Relaxed structures: InBi

The outermost plane of Bi on both faces of a (100) film of InBi was replaced by P, As or Sb. The film has 8 atoms in its cell. They relaxed, at the in-plane lattice that an earlier step gave it.

A (100) film of InBi, about 10 Å thick, relaxed in PBE (GPAW):
8
Lattice="4.9486 0 0 0 5.0827 0 0 0 20.4415" pbc="T T F"
In 2.474 4.996 6.55
Bi 0 3.042 6.762
Bi 2.474 2.165 8.796
In 0 0.049 9.133
In 2.474 5.034 11.308
Bi 0 2.917 11.646
Bi 2.474 2.04 13.68
In 0 0.086 13.891

A (100) film of InBi, about 10 Å thick, with P for the outermost Bi, relaxed in PBE (GPAW):
8
Lattice="4.9486 0 0 0 5.0827 0 0 0 20.3402" pbc="T T F"
In 2.474 4.25 6.67
P 0 3.198 6.86
Bi 2.474 1.658 8.748
In 0 4.933 8.831
In 2.474 0.15 11.51
Bi 0 3.425 11.592
P 2.474 1.884 13.481
In 0 0.833 13.67

A (100) film of InBi, about 10 Å thick, with As for the outermost Bi, relaxed in PBE (GPAW):
8
Lattice="4.9486 0 0 0 5.0827 0 0 0 20.3402" pbc="T T F"
In 2.474 4.483 6.653
As 0 3.188 6.842
Bi 2.474 1.779 8.745
In 0 5.003 8.907
In 2.474 0.079 11.433
Bi 0 3.304 11.595
As 2.474 1.895 13.498
In 0 0.599 13.687

A (100) film of InBi, about 10 Å thick, with Sb for the outermost Bi, relaxed in PBE (GPAW):
8
Lattice="4.9486 0 0 0 5.0827 0 0 0 20.3402" pbc="T T F"
In 2.474 4.884 6.488
Sb 0 3.058 6.818
Bi 2.474 2.104 8.727
In 0 0.017 9.066
In 2.474 5.066 11.274
Bi 0 2.979 11.613
Sb 2.474 2.025 13.523
In 0 0.198 13.852
